Crystal record: Rh2AgGe (Pm-3m)

This crystal was built from Rh2CuGe (Fm-3m) by replacing Cu by Ag, then rearranging the Ag and Ge atoms into a pattern of space group Pm-3m.

Our DFT code relaxed the cell in r2SCAN, with our DFT code's soft PAW datasets, plane waves to 500 eV, Gaussian smearing of 0.1 eV. That geometry also served for the hybrid HSE06 (our DFT code). A copy was also relaxed with PBEsol (our DFT code).

Computing times, on virtual CPUs of a shared AMD EPYC server
Method | k-points | One run
r2SCAN (our DFT code) | 5×5×5 | 39 s on 1 CPU
r2SCAN (VASP) | 5×5×5 | not given
PBEsol (our DFT code) | 5×5×5 | 24 s on 1 CPU
SCAN+rVV10 (VASP) | 5×5×5 | not given
SCAN (VASP) | 5×5×5 | not given
HSE06 (our DFT code) | 5×5×5 | 34 s on 8 CPUs
HISS+SOC (our DFT code) | 5×5×5 | 3.1 min on 16 CPUs
One run is the wall time to compute the 16-atom cell from scratch, at fixed geometry with those k-points, plus any analysis of its bands, orbitals and charges, which differs between methods.

HSE06 tends to make a metal's bands too wide and its moments too large, so a GGA is often nearer to measurement. The density of states is a broadened average over interpolated bands, and can be 20% or more from the value at the Fermi level itself.

Formation energy (eV/atom): r2SCAN gives −0.192, PBEsol gives −0.212
Volume per atom (Å³): r2SCAN gives 14.62, PBEsol gives 14.36
Bulk modulus (GPa): PBEsol gives 196
Density of states within 0.4 eV of E_F (states/eV per atom): r2SCAN gives 0.50, HSE06 gives 0.33, PBEsol gives 0.56

It has no band gap in r2SCAN, and the states at the Fermi level are mainly Rh d. It has none in HSE06 or HISS+SOC either. BLYP in the program VASP disagrees on the volume per atom, giving 16.09 Å³.

At 0 K, PBEsol finds no imaginary vibration at the zone centre, though the machine-learned potential SevenNet-l3i5 finds almost no stiffness against one strain. In r2SCAN another ordering, of space group P4/mmm, lies 46 meV/atom lower.

The crystal is cubic (Pm-3m). Its primitive cell in POSCAR format:
Rh2AgGe
1.0
0 -6.1622 0
-6.1622 0 0
0 0 -6.1622
Ag Ge Rh
4 4 8
Direct
0 0 0
0 0.5 0.5
0.5 0 0.5
0 0 0.5
0.5 0.5 0
0.5 0.5 0.5
0.5 0 0
0 0.5 0
0.7324 0.7324 0.7676
0.7324 0.2676 0.2324
0.2676 0.7324 0.2324
0.2676 0.2676 0.7676
0.2676 0.2676 0.2324
0.2676 0.7324 0.7676
0.7324 0.2676 0.7676
0.7324 0.7324 0.2324